Computed properties of Ga5AlP5Sb (Pmm2)

The starting structure is that of GaP (F-43m), with 1/6 of the P replaced by Sb and 1/6 of the Ga replaced by Al in one ordered arrangement.

Our DFT code relaxed the cell in r2SCAN, with our DFT code's soft PAW datasets, plane waves to 500 eV, Gaussian smearing of 0.02 eV. A copy was also relaxed with PBEsol (our DFT code) and the machine-learned potential PET-OMat-S+D3(BJ).

Computing times, on virtual CPUs of a shared AMD EPYC server
Method | k-points | One run
r2SCAN (our DFT code) | 6×6×2 | 91 s on 1 CPU
r2SCAN (VASP) | 6×6×2 | not given
PBEsol (our DFT code) | 6×6×2 | 53 s on 1 CPU
rSCAN (GPAW) | 6×6×2 | not given
TASK (VASP) | 6×6×2 | not given
HSE06 (our DFT code) | 3×3×1 | 47 s on 1 CPU
HSE06 (VASP) | 3×3×1 | not given
PET-OMat-S+D3(BJ) | n/a | under 1 s on 1 CPU
One run is the wall time to compute the 12-atom cell from scratch, at fixed geometry with those k-points, plus any analysis of its bands, orbitals and charges, which differs between methods. Semilocal runs correct the energies, forces and stresses of HSE06 (our DFT code) and HSE06 (VASP) for a coarse k-mesh, and a single run's time leaves them out.

The formation energy's elemental references include orthorhombic P. The hardness isn't simulated, but is estimated as 0.151 times the shear modulus, by Teter's empirical rule. In tests on known covalent crystals, that was typically within 20% of the measured hardness, and at times 50% off. It leaves out the hardening of real samples by alloying, dopants and other defects.

Property | Method and value
Formation energy (eV/atom) | r2SCAN gives −0.454, PBEsol gives −0.335, PET-OMat-S+D3(BJ) gives −0.329
Bulk modulus (GPa) | PBEsol gives 78, PET-OMat-S+D3(BJ) gives 75
Vickers hardness estimate (GPa) | PBEsol gives 7.0, PET-OMat-S+D3(BJ) gives 6.3
Shear modulus (GPa) | PBEsol gives 46, PET-OMat-S+D3(BJ) gives 42

At 0 K, PBEsol finds no imaginary vibration at the zone centre.

The crystal is orthorhombic (Pmm2). Its primitive cell in fractional coordinates:
a, b, c = 3.938, 3.939, 16.716 Å; α, β, γ = 90°, 90°, 90°
Al 0 0 0.3494
P 0 0.5 0.7502
P 0.5 0 0.5903
P 0 0.5 0.4296
P 0 0.5 0.0703
P 0.5 0 0.9102
Ga 0 0 0.9902
Ga 0.5 0.5 0.8303
Ga 0 0 0.6703
Ga 0.5 0.5 0.5104
Ga 0.5 0.5 0.1501
Sb 0.5 0 0.2488